Relaxed structures: TaPd5

In TaPd5, a fraction x of the Ta atoms was replaced by Hf. Every composition used one cell of 12 atoms with 2 of these sites, and the atoms and the lattice relaxed.

TaPd5 (P2/m), relaxed in r2SCAN (our DFT code):
{"group": "P2/m", "cell": {"a": 3.948, "b": 3.961, "c": 6.144, "beta": 108.74}, "sites": [["Pd", "1e", 0.5, 0.5, 0], ["Pd", "2m", 0.3409, 0, 0.6814], ["Pd", "2n", 0.1636, 0.5, 0.3275], ["Ta", "1a", 0, 0, 0]]}

TaPd5 (P2/m), relaxed in TM (VASP):
{"group": "P2/m", "cell": {"a": 3.935, "b": 3.944, "c": 6.123, "beta": 108.74}, "sites": [["Pd", "1e", 0.5, 0.5, 0], ["Pd", "2m", 0.3394, 0, 0.6786], ["Pd", "2n", 0.1644, 0.5, 0.3289], ["Ta", "1a", 0, 0, 0]]}

TaPd5 (P2/m), relaxed in r2SCAN+SOC (our DFT code):
{"group": "P2/m", "cell": {"a": 3.95, "b": 3.96, "c": 6.142, "beta": 108.75}, "sites": [["Pd", "1e", 0.5, 0.5, 0], ["Pd", "2m", 0.3409, 0, 0.6813], ["Pd", "2n", 0.1636, 0.5, 0.3275], ["Ta", "1a", 0, 0, 0]]}

TaPd5 (P2/m), relaxed in HSE06 (our DFT code):
{"group": "P2/m", "cell": {"a": 3.946, "b": 3.957, "c": 6.143, "beta": 108.73}, "sites": [["Pd", "1e", 0.5, 0.5, 0], ["Pd", "2m", 0.3414, 0, 0.6834], ["Pd", "2n", 0.1634, 0.5, 0.3264], ["Ta", "1a", 0, 0, 0]]}

TaPd5 (started in P2/m), relaxed in vdW-DF-cx (SIESTA):
{"group": "Cmmm", "cell": {"a": 3.937, "b": 11.565, "c": 3.944}, "sites": [["Pd", "2c", 0, 0.5, 0.5], ["Pd", "4i", 0, 0.3397, 0], ["Pd", "4j", 0, 0.1644, 0.5], ["Ta", "2a", 0, 0, 0]]}

HfTaPd10 (C2/m), relaxed in PBEsol (our DFT code):
{"group": "C2/m", "cell": {"a": 7.897, "b": 7.903, "c": 6.11, "beta": 108.84}, "sites": [["Hf", "2a", 0, 0, 0], ["Pd", "4e", 0.25, 0.25, 0], ["Pd", "4i", 0.1666, 0.5, 0.6777], ["Pd", "4i", 0.171, 0, 0.6733], ["Pd", "8j", 0.0828, 0.2525, 0.3308], ["Ta", "2b", 0, 0.5, 0]]}

HfTaPd10 (C2/m), relaxed in TM (VASP):
{"group": "C2/m", "cell": {"a": 7.917, "b": 7.92, "c": 6.128, "beta": 108.83}, "sites": [["Hf", "2a", 0, 0, 0], ["Pd", "4e", 0.25, 0.25, 0], ["Pd", "4i", 0.1668, 0.5, 0.677], ["Pd", "4i", 0.1705, 0, 0.6731], ["Pd", "8j", 0.0828, 0.2521, 0.3307], ["Ta", "2b", 0, 0.5, 0]]}

HfTaPd10 (C2/m), relaxed in r2SCAN+SOC (our DFT code):
{"group": "C2/m", "cell": {"a": 7.96, "b": 7.958, "c": 6.147, "beta": 108.87}, "sites": [["Hf", "2a", 0, 0, 0], ["Pd", "4e", 0.25, 0.25, 0], ["Pd", "4i", 0.1668, 0.5, 0.6794], ["Pd", "4i", 0.1714, 0, 0.6747], ["Pd", "8j", 0.0825, 0.2526, 0.3296], ["Ta", "2b", 0, 0.5, 0]]}

HfTaPd10 (C2/m), relaxed in HSE06 (our DFT code):
{"group": "C2/m", "cell": {"a": 7.983, "b": 7.961, "c": 6.133, "beta": 108.97}, "sites": [["Hf", "2a", 0, 0, 0], ["Pd", "4e", 0.25, 0.25, 0], ["Pd", "4i", 0.1665, 0.5, 0.6808], ["Pd", "4i", 0.1723, 0, 0.6762], ["Pd", "8j", 0.0822, 0.2529, 0.328], ["Ta", "2b", 0, 0.5, 0]]}

HfTaPd10 (C2/m), relaxed in vdW-DF-cx (SIESTA):
{"group": "C2/m", "cell": {"a": 7.929, "b": 7.926, "c": 6.114, "beta": 108.89}, "sites": [["Hf", "2a", 0, 0, 0], ["Pd", "4e", 0.25, 0.25, 0], ["Pd", "4i", 0.1667, 0.5, 0.6777], ["Pd", "4i", 0.1708, 0, 0.6734], ["Pd", "8j", 0.0827, 0.2524, 0.3306], ["Ta", "2b", 0, 0.5, 0]]}

HfPd5 (P2/m), relaxed in r2SCAN (our DFT code):
{"group": "P2/m", "cell": {"a": 3.996, "b": 3.991, "c": 6.184, "beta": 108.83}, "sites": [["Hf", "1a", 0, 0, 0], ["Pd", "1e", 0.5, 0.5, 0], ["Pd", "2m", 0.3366, 0, 0.6729], ["Pd", "2n", 0.1663, 0.5, 0.3327]]}

HfPd5 (P2/m), relaxed in PBEsol (our DFT code):
{"group": "P2/m", "cell": {"a": 3.963, "b": 3.96, "c": 6.148, "beta": 108.79}, "sites": [["Hf", "1a", 0, 0, 0], ["Pd", "1e", 0.5, 0.5, 0], ["Pd", "2m", 0.3358, 0, 0.6714], ["Pd", "2n", 0.1669, 0.5, 0.3337]]}

HfPd5 (P2/m), relaxed in r2SCAN+SOC (our DFT code):
{"group": "P2/m", "cell": {"a": 3.996, "b": 3.989, "c": 6.184, "beta": 108.84}, "sites": [["Hf", "1a", 0, 0, 0], ["Pd", "1e", 0.5, 0.5, 0], ["Pd", "2m", 0.3365, 0, 0.6727], ["Pd", "2n", 0.1663, 0.5, 0.3326]]}

HfPd5 (P2/m), relaxed in HSE06 (our DFT code):
{"group": "P2/m", "cell": {"a": 4.012, "b": 4.001, "c": 6.164, "beta": 108.98}, "sites": [["Hf", "1a", 0, 0, 0], ["Pd", "1e", 0.5, 0.5, 0], ["Pd", "2m", 0.337, 0, 0.6737], ["Pd", "2n", 0.1654, 0.5, 0.331]]}
